Relaxed structures: ScGaO3

Biaxial strain was applied to ScGaO3 in the (0001) plane. Positive strain is tensile. Indices refer to the conventional cell of the ordered crystal (P63/mmc). The atoms and the rest of the lattice relaxed, so that the only stress is the imposed one.

ScGaO3 (P63/mmc), -1% biaxial strain in the (0001) plane, relaxed in PBEsol (VASP):
{"group": "P6_3/mmc", "cell": {"a": 3.256, "c": 11.852}, "sites": [["Ga", "2c", "1/3", "2/3", 0.25], ["O", "2b", 0, 0, 0.25], ["O", "4f", "1/3", "2/3", 0.0842], ["Sc", "2a", 0, 0, 0]]}

ScGaO3 (P63/mmc), +1% biaxial strain in the (0001) plane, relaxed in PBEsol (VASP):
{"group": "P6_3/mmc", "cell": {"a": 3.322, "c": 11.611}, "sites": [["Ga", "2c", "1/3", "2/3", 0.25], ["O", "2b", 0, 0, 0.25], ["O", "4f", "1/3", "2/3", 0.0828], ["Sc", "2a", 0, 0, 0]]}

ScGaO3 (P63/mmc), +2% biaxial strain in the (0001) plane, relaxed in PBEsol (VASP):
{"group": "P6_3/mmc", "cell": {"a": 3.355, "c": 11.488}, "sites": [["Ga", "2c", "1/3", "2/3", 0.25], ["O", "2b", 0, 0, 0.25], ["O", "4f", "1/3", "2/3", 0.0821], ["Sc", "2a", 0, 0, 0]]}

ScGaO3 (P63/mmc), +2% biaxial strain in the (0001) plane, other dimensions held, relaxed in PBEsol (VASP):
{"group": "P6_3/mmc", "cell": {"a": 3.355, "c": 11.732}, "sites": [["Ga", "2c", "1/3", "2/3", 0.25], ["O", "2b", 0, 0, 0.25], ["O", "4f", "1/3", "2/3", 0.0828], ["Sc", "2a", 0, 0, 0]]}
